Relaxed structures: Ti3Si5C8

The amount of Ge in Ti3Si5C8 was varied, by putting it in place of one Si atom (site 1 of 5) in cells of 64 and 16 atoms. In each cell the atoms and the lattice relaxed.

Ti3Si5C8 (R3m), relaxed in HSE06:
{"group": "R3m", "cell": {"a": 3.147, "c": 63.0}, "sites": [["C", "3a", 0, 0, 0.1294], ["C", "3a", 0, 0, 0.2481], ["C", "3a", 0, 0, 0.3725], ["C", "3a", 0, 0, 0.5021], ["C", "3a", 0, 0, 0.6211], ["C", "3a", 0, 0, 0.7512], ["C", "3a", 0, 0, 0.8751], ["C", "3a", 0, 0, 0.9997], ["Si", "3a", 0, 0, 0.2181], ["Si", "3a", 0, 0, 0.3424], ["Si", "3a", 0, 0, 0.4719], ["Si", "3a", 0, 0, 0.5912], ["Si", "3a", 0, 0, 0.845], ["Ti", "3a", 0, 0, 0.0965], ["Ti", "3a", 0, 0, 0.7187], ["Ti", "3a", 0, 0, 0.9669]]}

Ge substituting for Si (site 1 of 5) in Ti3Si5C8 (R3m), 5% Ge, relaxed in HSE06:
{"group": "R3m", "cell": {"a": 6.306, "c": 63.057}, "sites": [["C", "3a", 0, 0, 0.0021], ["C", "3a", 0, 0, 0.1224], ["C", "3a", 0, 0, 0.2512], ["C", "3a", 0, 0, 0.3747], ["C", "3a", 0, 0, 0.4997], ["C", "3a", 0, 0, 0.6293], ["C", "3a", 0, 0, 0.7481], ["C", "3a", 0, 0, 0.8727], ["C", "9b", 0, 0.5, 0.6293], ["C", "9b", 0.0006, 0.5003, 0.5], ["C", "9b", 0.1667, 0.3333, 0.7084], ["C", "9b", 0.1667, 0.3334, 0.5845], ["C", "9b", 0.1667, 0.3335, 0.4544], ["C", "9b", 0.1668, 0.3335, 0.2059], ["C", "9b", 0.1668, 0.3336, 0.3354], ["C", "9b", 0.1714, 0.3428, 0.0811], ["Ge", "3a", 0, 0, 0.0911], ["Si", "3a", 0, 0, 0.3448], ["Si", "3a", 0, 0, 0.718], ["Si", "3a", 0, 0, 0.8427], ["Si", "3a", 0, 0, 0.9719], ["Si", "9b", 0.0001, 0.5, 0.3449], ["Si", "9b", 0.0005, 0.5003, 0.0912], ["Si", "9b", 0.1667, 0.3335, 0.3052], ["Si", "9b", 0.1668, 0.3336, 0.1759], ["Si", "9b", 0.1674, 0.3348, 0.0511], ["Ti", "3a", 0, 0, 0.2188], ["Ti", "3a", 0, 0, 0.4668], ["Ti", "3a", 0, 0, 0.5965], ["Ti", "9b", 0.0002, 0.5001, 0.2188], ["Ti", "9b", 0.002, 0.501, 0.4672], ["Ti", "9b", 0.1667, 0.3334, 0.9298]]}

Ge substituting for Si (site 1 of 5) in Ti3Si5C8 (R3m), 5% Ge, relaxed in PBEsol:
{"group": "R3m", "cell": {"a": 6.299, "c": 63.133}, "sites": [["C", "3a", 0, 0, 0.1273], ["C", "3a", 0, 0, 0.2519], ["C", "3a", 0, 0, 0.3708], ["C", "3a", 0, 0, 0.5002], ["C", "3a", 0, 0, 0.6253], ["C", "3a", 0, 0, 0.7488], ["C", "3a", 0, 0, 0.8776], ["C", "3a", 0, 0, 0.998], ["C", "9b", 0, 0.5, 0.625], ["C", "9b", 0, 0.5, 0.7488], ["C", "9b", 0.0002, 0.5001, 0.1274], ["C", "9b", 0.0002, 0.5001, 0.879], ["C", "9b", 0.0003, 0.5001, 0.998], ["C", "9b", 0.0096, 0.5048, 0.2523], ["C", "9b", 0.1667, 0.3333, 0.704], ["C", "9b", 0.167, 0.334, 0.8333], ["Ge", "3a", 0, 0, 0.9088], ["Si", "3a", 0, 0, 0.0283], ["Si", "3a", 0, 0, 0.1573], ["Si", "3a", 0, 0, 0.282], ["Si", "3a", 0, 0, 0.6553], ["Si", "9b", 0.0002, 0.5001, 0.0283], ["Si", "9b", 0.0003, 0.5001, 0.1575], ["Si", "9b", 0.0013, 0.5007, 0.2822], ["Si", "9b", 0.1667, 0.3334, 0.9885], ["Si", "9b", 0.1669, 0.3338, 0.2421], ["Ti", "3a", 0, 0, 0.4035], ["Ti", "3a", 0, 0, 0.5331], ["Ti", "3a", 0, 0, 0.781], ["Ti", "9b", 0.0001, 0.5, 0.4035], ["Ti", "9b", 0.1668, 0.3336, 0.1143], ["Ti", "9b", 0.1678, 0.3355, 0.866]]}

Ge substituting for Si (site 1 of 5) in Ti3Si5C8 (R3m), 5% Ge, relaxed in r2SCAN:
{"group": "R3m", "cell": {"a": 6.318, "c": 63.275}, "sites": [["C", "3a", 0, 0, 0.0021], ["C", "3a", 0, 0, 0.1222], ["C", "3a", 0, 0, 0.2512], ["C", "3a", 0, 0, 0.3747], ["C", "3a", 0, 0, 0.4998], ["C", "3a", 0, 0, 0.6294], ["C", "3a", 0, 0, 0.748], ["C", "3a", 0, 0, 0.8726], ["C", "9b", 0, 0.5, 0.6295], ["C", "9b", 0.0006, 0.5003, 0.5], ["C", "9b", 0.1667, 0.3333, 0.7084], ["C", "9b", 0.1667, 0.3334, 0.5845], ["C", "9b", 0.1667, 0.3335, 0.4542], ["C", "9b", 0.1668, 0.3335, 0.2058], ["C", "9b", 0.1668, 0.3336, 0.3354], ["C", "9b", 0.1715, 0.343, 0.081], ["Ge", "3a", 0, 0, 0.0911], ["Si", "3a", 0, 0, 0.3448], ["Si", "3a", 0, 0, 0.718], ["Si", "3a", 0, 0, 0.8427], ["Si", "3a", 0, 0, 0.9719], ["Si", "9b", 0.0001, 0.5, 0.345], ["Si", "9b", 0.0005, 0.5003, 0.0911], ["Si", "9b", 0.1667, 0.3335, 0.3052], ["Si", "9b", 0.1668, 0.3336, 0.1758], ["Si", "9b", 0.1673, 0.3347, 0.0512], ["Ti", "3a", 0, 0, 0.2188], ["Ti", "3a", 0, 0, 0.4668], ["Ti", "3a", 0, 0, 0.5965], ["Ti", "9b", 0.0002, 0.5001, 0.2188], ["Ti", "9b", 0.0021, 0.501, 0.4672], ["Ti", "9b", 0.1667, 0.3334, 0.9299]]}

Ge substituting for Si (site 1 of 5) in Ti3Si5C8 (R3m), 20% Ge, relaxed in HSE06:
16
Lattice="-1.5848 2.745 0 1.5848 2.745 0 -1.5848 -0.915 -21.0847" pbc="T T T"
Ti 0 1.83 -19.048
C -1.585 0.915 -18.277
Ge -1.585 0.915 -16.302
C -1.585 2.745 -15.621
Si -1.585 2.745 -13.741
C 0 1.83 -13.143
Si 0 1.83 -11.246
C -1.585 0.915 -10.649
Si 0 3.66 -8.743
C -1.585 2.745 -8.168
Ti -1.585 2.745 -6.096
C 0 1.83 -5.356
Ti 0 1.83 -3.312
C 0 3.66 -2.513
Si 0 3.66 -0.618
C -1.585 2.745 -0.031

Ge substituting for Si (site 1 of 5) in Ti3Si5C8 (R3m), 20% Ge, relaxed in PBEsol:
16
Lattice="-1.5831 2.742 0 1.5831 2.742 0 -1.5831 -0.914 -21.1071" pbc="T T T"
Ti 0 1.828 -19.077
C -1.583 0.914 -18.294
Ge -1.583 0.914 -16.323
C -1.583 2.742 -15.636
Si -1.583 2.742 -13.753
C 0 1.828 -13.154
Si 0 1.828 -11.254
C -1.583 0.914 -10.656
Si 0 3.656 -8.743
C -1.583 2.742 -8.175
Ti -1.583 2.742 -6.103
C 0 1.828 -5.364
Ti 0 1.828 -3.328
C 0 3.656 -2.514
Si 0 3.656 -0.617
C -1.583 2.742 -0.036

Ge substituting for Si (site 1 of 5) in Ti3Si5C8 (R3m), 20% Ge, relaxed in r2SCAN:
16
Lattice="-1.5878 2.7502 0 1.5878 2.7502 0 -1.5878 -0.9167 -21.1573" pbc="T T T"
Ti 0 1.833 -19.111
C -1.588 0.917 -18.329
Ge -1.588 0.917 -16.357
C -1.588 2.75 -15.672
Si -1.588 2.75 -13.789
C 0 1.833 -13.189
Si 0 1.833 -11.289
C -1.588 0.917 -10.69
Si 0 3.667 -8.778
C -1.588 2.75 -8.206
Ti -1.588 2.75 -6.122
C 0 1.833 -5.374
Ti 0 1.833 -3.324
C 0 3.667 -2.512
Si 0 3.667 -0.617
C -1.588 2.75 -0.032
